Computed properties of IrFe2Ni (P3m1)

This crystal was built from IrCo2Ni (P3m1; itself made from Co by substitution) by replacing Co by Fe.

Method
The geometry is from PBE (VASP, 500 eV cutoff) under symmetry constraints. Single-point runs followed with r2SCAN (VASP). Values from the machine-learned potential MACE-MPA-0 follow a separate relaxation.

Computing times, on virtual CPUs of a shared server
Method | k-points | One run
PBE (VASP) | 17×17×3 | 9.9 min on 16 CPUs
r2SCAN (VASP) | 17×17×3 | 23 min on 16 CPUs
MACE-MPA-0 | n/a | under 1 s on 1 CPU
One run is the wall time to compute the 8-atom cell from scratch, at fixed geometry with those k-points, plus any analysis of its bands, orbitals and charges, which differs between methods.

The spins were started parallel, and another order may lie lower.

Structure
The crystal is trigonal (P3m1). Its primitive cell in JSON:
{"lattice_angstrom": [[2.2758, 0.0, -1.314], [-2.2758, 0.0, -1.314], [0.0, 16.7216, 0.0]], "species": ["Fe", "Fe", "Fe", "Fe", "Ni", "Ni", "Ir", "Ir"], "fractional": [[0.3333, 0.6667, 0.3053], [0.6667, 0.3333, 0.4322], [0.6667, 0.3333, 0.6895], [0.3333, 0.6667, 0.8159], [0.3333, 0.6667, 0.0675], [0.6667, 0.3333, 0.1879], [0.3333, 0.6667, 0.5609], [0.6667, 0.3333, 0.9409]]}

Stability
At 0 K, MACE-MPA-0 finds no imaginary vibration at the zone centre. In PBE it is unstable against its elements.

Properties
Property | Method and value
Formation energy (eV/atom) | PBE gives 0.085, MACE-MPA-0 gives 0.068
Spin moment per atom (μB) | PBE gives 1.25, r2SCAN gives 1.75
Volume per atom (Å³) | PBE gives 12.50, MACE-MPA-0 gives 12.77
Bulk modulus (GPa) | MACE-MPA-0 gives 189

It has no band gap in PBE, and the states at the Fermi level are mainly Fe d and Ni d.